Magnetic moments of CsScCoF6 (Imma)

The starting structure is that of CsScCuF6 (Imma), with Cu replaced by Co.

Method
VASP relaxed the atoms and the lattice in PBE+U, with PBE PAW potentials (F, Sc_sv, Co, Cs_sv), a 520 eV cutoff, Gaussian smearing of 0.05 eV, U = 3.32 eV on Co d and 4×4×4 k-points along the computed cell's own vectors. r2SCAN was run once at that geometry, with no U, from the same starting spins. The spins are collinear and spin–orbit coupling is left out, so no moment has an orbital part. An atom's moment is the part within a sphere round it, so the atoms' moments needn't add up to the cell's. In a test, such moments on V to Ni lay typically 0.2 to 0.4 μB from measured ordered moments. In a test, a search of spin orders like the one below ended with antiparallel spins for three in four known antiferromagnets, and with parallel ones for seven in eight ferromagnets.

Computing times, on virtual CPUs of a shared Intel Xeon server
Method | k-points | Work | Runs | Total CPU time
PBE+U (VASP) | 4×4×4 | 1 cell of 18 atoms, relaxed | 5 | 2.8 h
r2SCAN (VASP) | 4×4×4 | 1 cell of 18 atoms, fixed geometry | 1 | 1.8 h
A total includes any relaxation, mostly from another method's geometry, and further runs for band edges, spin states, other properties or references, whose cells and meshes can differ.

The PBE+U formation energy is against the pure elements, each relaxed by the same method but with no U on Co. It includes the fitted corrections of Wang et al. (2021) that the Materials Project uses: −0.462 eV for each F and −1.638 eV for each Co. In a test on known compounds, such values lay typically 0.05 eV per atom from measured enthalpies, and over 0.18 in one case of ten. It doesn't show whether the crystal is stable against other compounds.

Structure
The crystal is orthorhombic (Imma). Its 18-atom cell in fractional coordinates:
a, b, c = 7.657, 7.657, 7.657 Å; α, β, γ = 121.24°, 119.42°, 89.44°
F 0.8181 0.0681 0.75
F 0.4352 0.6852 0.75
F 0.8208 0.6845 0.7466
F 0.4379 0.0742 0.7534
F 0.8208 0.0742 0.1362
F 0.4379 0.6845 0.3638
F 0.1819 0.9319 0.25
F 0.5648 0.3148 0.25
F 0.1792 0.3155 0.2534
F 0.5621 0.9258 0.2466
F 0.1792 0.9258 0.8638
F 0.5621 0.3155 0.6362
Sc 0.5 0 0.5
Sc 0 0 0
Co 0.5 0 0
Co 0.5 0.5 0.5
Cs 0.8521 0.6021 0.25
Cs 0.1479 0.3979 0.75

Spin moments in μB, in the same order of atoms:
PBE+U: 0.00 0.00 −0.02 0.02 0.02 −0.02 0.00 0.00 −0.02 0.02 0.02 −0.02 0.00 0.00 2.79 −2.79 0.00 0.00
r2SCAN: 0.00 0.00 −0.03 0.03 0.03 −0.03 0.00 0.00 −0.03 0.03 0.03 −0.03 0.00 0.00 2.76 −2.76 0.00 0.00

Results
Property | Method and value
Net spin moment of the 18-atom cell | PBE+U gives 0.00 μB, r2SCAN gives 0.00 μB
Formation energy | PBE+U gives −3.416 eV/atom
Volume | PBE+U gives 17.54 Å³ per atom

In PBE+U the state given has antiparallel spins that cancel, and a gap at the computed k-points. Its spins started with sizes of 4 μB on Co. The crystal was first relaxed from a start with parallel spins, and one other pattern of signs was then tried at that geometry. That lay 6 meV per atom of Co below the first state, so it was relaxed in its turn and is the one given. The first had parallel spins, with a net moment of 6.00 μB for this cell. So small a difference leaves the true order open. The relaxation kept the symmetry of the atoms and their starting spins. Any distortions of under 0.02 Å were then averaged out.